Crystal record: Sr2SnTe3 (P-3m1)

This crystal was derived from Ca2SnTe3 (P-3m1) by replacing Ca by Sr.

How was it computed?
The geometry is from r2SCAN (our DFT code, 500 eV cutoff) under symmetry constraints. Single-point runs followed with G0W0@r2SCAN (VASP). Values from PBEsol (our DFT code) follow a separate relaxation.

Computing times, on virtual CPUs of a shared AMD EPYC server
Method | k-points | One run
r2SCAN (our DFT code) | 6×6×2 | 24 s on 1 CPU
r2SCAN (VASP) | 6×6×2 | not given
PBEsol (our DFT code) | 6×6×2 | 17 s on 1 CPU
SCAN (VASP) | 6×6×2 | not given
MVS (VASP) | 6×6×2 | not given
r2SCAN50 (VASP) | 5×5×2 | not given
HSE06 (our DFT code) | 6×6×2 | 50 s on 2 CPUs
G0W0@r2SCAN (VASP) | 4×4×2 | not given
evGW0@PBEsol (VASP) | 4×4×2 | not given
One run is the wall time to compute the 6-atom cell from scratch, at fixed geometry with those k-points, plus any analysis of its bands, orbitals and charges, which differs between methods. Semilocal runs correct the energies, forces and stresses of r2SCAN50 (VASP) for a coarse k-mesh, and a single run's time leaves them out.

The G0W0@r2SCAN gap is rough, as its basis and k-mesh aren't fully converged. Spin-orbit coupling is left out of the properties listed below, though the crystal holds Te.

Where are the atoms?
{"space_group": "P-3m1 (No. 164)", "abc_angstrom": [4.673, 4.673, 11.488], "angles": [90, 90, 120], "sites": [["Sr", "2d", 0.3333, 0.6667, 0.3295], ["Sn", "1a", 0, 0, 0], ["Te", "1b", 0, 0, 0.5], ["Te", "2d", 0.6667, 0.3333, 0.1575]]}

What does the calculation predict?
Property | Method and value
Band gap (eV) | r2SCAN gives 1.65, G0W0@r2SCAN gives 2.14, PBEsol gives 1.26
Formation energy (eV/atom) | r2SCAN gives −1.412, PBEsol gives −1.222
Volume per atom (Å³) | r2SCAN gives 36.21, PBEsol gives 34.68
Bulk modulus (GPa) | r2SCAN gives 37, PBEsol gives 39

In r2SCAN the gap is direct; the valence edge is mainly Te p; the conduction edge is mainly Sn p. The self-consistent evGW0@PBEsol in the program VASP gives a band gap of 2.05 eV. r2SCAN50 typically makes a semiconductor's gap 2.2 eV too wide. The hybrid r2SCAN50 in the program VASP disagrees on the band gap, giving 3.69 eV.

What is known of its stability?
At 0 K, PBEsol finds no imaginary vibration at the zone centre.